Crystal record: HfTaW2O8 (C2/m)

HfTaW2O8 was modelled from HfTaNb2O8 (C2/m; itself made from NbO2 by substitution) by replacing Nb by Ti, then replacing Ti by W.

r2SCAN: meta-GGA DFT (VASP), gave the structure

Computing times, on virtual CPUs of a shared Intel Xeon server
Method | k-points | One run
r2SCAN (VASP) | 6×6×6 | not given
r2SCAN (GPAW) | 6×6×6 | 6.2 min on 8 CPUs
MGGAC (VASP) | 6×6×6 | not given
One run is the wall time to compute the 12-atom cell from scratch, at fixed geometry with those k-points, plus any analysis of its bands, orbitals and charges, which differs between methods.

A machine-learned potential finds that this structure, once disturbed, distorts and gains at least 12 meV per atom. The density of states is a broadened average over interpolated bands, and can be 20% or more from the value at the Fermi level itself.

Method | Formation energy (eV/atom) | Volume per atom (Å³) | Density of states within 0.4 eV of E_F (states/eV per atom)
r2SCAN | −2.539 | 11.70 | 0.55

It has no band gap in r2SCAN. The machine-learned potential MACE-MPA-0 has no result, as it relaxes the crystal to another structure.

data_HfTaW2O8
_symmetry_space_group_name_H-M 'C2/m'
_symmetry_Int_Tables_number 12
_cell_length_a 9.836
_cell_length_b 5.822
_cell_length_c 4.905
_cell_angle_alpha 90
_cell_angle_beta 91.18
_cell_angle_gamma 90
loop_
_atom_site_label
_atom_site_fract_x
_atom_site_fract_y
_atom_site_fract_z
O1 0.3545 0 0.2864
O2 0.1045 0.2586 0.2115
O3 0.1471 0 0.7051
W1 0.25 0.25 0.5
Hf1 0 0 0
Ta1 0 0.5 0